Computed properties of Pb3CdS2Se2 (Cmmm)

This crystal was built from Pb3SnS2Se2 (Cmmm; itself made from PbSe by substitution) by replacing Sn by Cd.

Method
The geometry is from PBEsol (VASP, 500 eV cutoff) under symmetry constraints. Values from the hybrid HSE06 (VASP), the machine-learned potential PET-OMAD-S and r2SCAN (VASP) follow a separate relaxation.

Computing times, on virtual CPUs of a shared Intel Xeon server
Method | k-points | One run
PBEsol (VASP) | 4×4×6 | 2.3 min on 1 CPU
r2SCAN (VASP) | 4×4×6 | 4.5 min on 2 CPUs
HSE06 (VASP) | 2×2×4 | 2.6 min on 16 CPUs
PET-OMAD-S | n/a | under 1 s on 1 CPU
One run is the wall time to compute the 8-atom cell from scratch, at fixed geometry with those k-points, plus any analysis of its bands, orbitals and charges, which differs between methods. Semilocal runs correct the energies, forces and stresses of HSE06 (VASP) for a coarse k-mesh, and a single run's time leaves them out.

A machine-learned potential finds that this structure, once disturbed, distorts and gains at least 11 meV per atom. Spin-orbit coupling is left out of the properties listed below, though the crystal holds Pb. The formation energy's elemental references include the S8 molecule. The HSE06 k-mesh is coarse, which can put its gap about 0.1 eV off.

Structure
The crystal is orthorhombic (Cmmm). Its primitive cell in extended XYZ format, in Å:
8
Lattice="4.1451 -5.9547 0 4.1451 5.9547 0 0 0 4.1364" pbc="T T T"
S 4.145 3.013 2.068
S 4.145 -3.013 2.068
Se 1.9 0 0
Se 6.39 0 0
Cd 0 0 2.068
Pb 2.073 -2.977 0
Pb 4.145 0 2.068
Pb 2.073 2.977 0

Cd has 2 S at 2.94 and 4 Se at 2.81 Å.

Stability
At 0 K, PBEsol finds it unstable, with imaginary vibration at the zone centre (down to 57i cm⁻¹).

Properties
Property | PBEsol | HSE06 | PET-OMAD-S | r2SCAN
Band gap (eV) | 0.00 | 0.53 | n/a | 0.24
Formation energy (eV/atom) | −0.511 | −0.566 | −0.513 | n/a
Volume per atom (Å³) | 25.52 | 26.44 | 25.53 | 26.48
Bulk modulus (GPa) | 60 | n/a | 54 | 58
Harmonic-mean electron mass (m_e) | n/a | 0.230 | n/a | n/a
Shear modulus (GPa) | 27 | n/a | 23 | 27
Debye temperature from elasticity (K) | 211 | n/a | 194 | 212

It has no band gap in PBEsol.